Relaxed structures: MgSe

Films of MgSe with (001) faces were cut to different thicknesses. Each has the bulk's composition, and bare surfaces. The in-plane lattice was held at the bulk's, and all atoms relaxed.

MgSe (Fm-3m), relaxed in revPBE (GPAW):
{"group": "Fm-3m", "cell": {"a": 5.545}, "sites": [["Mg", "4a", 0, 0, 0], ["Se", "4b", 0, 0, 0.5]]}

The (001) surface of MgSe (Fm-3m), 8.2 Å film, relaxed in revPBE (GPAW):
6
Lattice="3.9212 0 0 0 3.9212 0 0 0 18.4482" pbc="T T F"
Se 0 0 6.371
Mg 1.961 1.961 6.584
Mg 0 0 9.224
Se 1.961 1.961 9.224
Mg 1.961 1.961 11.864
Se 0 0 12.077

The (001) surface of MgSe (Fm-3m), 8.2 Å film, relaxed in rSCAN (VASP):
6
Lattice="3.8605 0 0 0 3.8605 0 0 0 18.4482" pbc="T T F"
Se 0 0 6.421
Mg 1.93 1.93 6.616
Mg 0 0 9.224
Se 1.93 1.93 9.224
Mg 1.93 1.93 11.833
Se 0 0 12.027

The (001) surface of MgSe (Fm-3m), 10.9 Å film, relaxed in revPBE (GPAW):
8
Lattice="3.9212 0 0 0 3.9212 0 0 0 21.1724" pbc="T T F"
Se 0 0 6.305
Mg 1.961 1.961 6.61
Mg 0 0 9.06
Se 1.961 1.961 9.253
Se 0 0 11.919
Mg 1.961 1.961 12.113
Mg 0 0 14.563
Se 1.961 1.961 14.868

The (001) surface of MgSe (Fm-3m), 10.9 Å film, relaxed in rSCAN (VASP):
8
Lattice="3.8605 0 0 0 3.8605 0 0 0 21.1724" pbc="T T F"
Se 0 0 6.39
Mg 1.93 1.93 6.655
Mg 0 0 9.114
Se 1.93 1.93 9.268
Se 0 0 11.904
Mg 1.93 1.93 12.059
Mg 0 0 14.517
Se 1.93 1.93 14.782

The (001) surface of MgSe (Fm-3m), 13.6 Å film, relaxed in revPBE (GPAW):
10
Lattice="3.9212 0 0 0 3.9212 0 0 0 23.8965" pbc="T T F"
Se 0 0 6.296
Mg 1.961 1.961 6.563
Mg 0 0 9.087
Se 1.961 1.961 9.204
Se 0 0 11.948
Mg 1.961 1.961 11.948
Se 1.961 1.961 14.693
Mg 0 0 14.81
Mg 1.961 1.961 17.334
Se 0 0 17.6

The (001) surface of MgSe (Fm-3m), 13.6 Å film, relaxed in rSCAN (VASP):
10
Lattice="3.8605 0 0 0 3.8605 0 0 0 23.8965" pbc="T T F"
Se 0 0 6.394
Mg 1.93 1.93 6.632
Mg 0 0 9.146
Se 1.93 1.93 9.243
Se 0 0 11.948
Mg 1.93 1.93 11.948
Se 1.93 1.93 14.654
Mg 0 0 14.751
Mg 1.93 1.93 17.264
Se 0 0 17.502

The (001) surface of MgSe (Fm-3m), 16.3 Å film, relaxed in revPBE (GPAW):
12
Lattice="3.9212 0 0 0 3.9212 0 0 0 26.6206" pbc="T T F"
Se 0 0 6.264
Mg 1.961 1.961 6.547
Mg 0 0 9.039
Se 1.961 1.961 9.189
Se 0 0 11.896
Mg 1.961 1.961 11.976
Mg 0 0 14.645
Se 1.961 1.961 14.724
Se 0 0 17.431
Mg 1.961 1.961 17.582
Mg 0 0 20.073
Se 1.961 1.961 20.356

The (001) surface of MgSe (Fm-3m), 16.3 Å film, relaxed in rSCAN (VASP):
12
Lattice="3.8605 0 0 0 3.8605 0 0 0 26.6206" pbc="T T F"
Se 0 0 6.389
Mg 1.93 1.93 6.637
Mg 0 0 9.129
Se 1.93 1.93 9.249
Se 0 0 11.924
Mg 1.93 1.93 11.984
Mg 0 0 14.636
Se 1.93 1.93 14.696
Se 0 0 17.372
Mg 1.93 1.93 17.492
Mg 0 0 19.983
Se 1.93 1.93 20.232
